Computed properties of CdSnZnO3 (P4mm)

This crystal was built from MgSnZnO3 (P4mm; itself made from SnO by substitution) by replacing Mg by Cd.

Method
The geometry is from rev-vdW-DF2 (VASP, 520 eV cutoff) under symmetry constraints. Single-point runs followed with r2SCAN (VASP).

Computing times, on virtual CPUs of a shared server
Method | k-points | One run
rev-vdW-DF2 (VASP) | 9×9×3 | 2.8 min on 8 CPUs
r2SCAN (VASP) | 9×9×3 | 4 min on 8 CPUs
One run is the wall time to compute the 12-atom cell from scratch, at fixed geometry with those k-points, plus any analysis of its bands, orbitals and charges, which differs between methods.

A machine-learned potential finds that this structure, once disturbed, distorts and gains at least 161 meV per atom. The density of states is a broadened average over interpolated bands, and can be 20% or more from the value at the Fermi level itself.

Structure
Tetragonal, P4mm (No. 99), with a = 3.955 Å, c = 11.986 Å
O 2c (0, 1/2, 0.9737), 2c (0, 1/2, 0.3269), 2c (0, 1/2, 0.7068)
Cd 1b (1/2, 1/2, 0.6184), 1b (1/2, 1/2, 0.8846)
Zn 1b (1/2, 1/2, 0.2756), 1a (0, 0, 0.7362)
Sn 1a (0, 0, 0.0576), 1a (0, 0, 0.4128)

Properties
Band gap (eV): rev-vdW-DF2 gives 0.00, r2SCAN gives 0.17
Formation energy (eV/atom): rev-vdW-DF2 gives −1.120
Volume per atom (Å³): rev-vdW-DF2 gives 15.63
Density of states within 0.4 eV of E_F (states/eV per atom): rev-vdW-DF2 gives 0.14

It has no band gap in rev-vdW-DF2.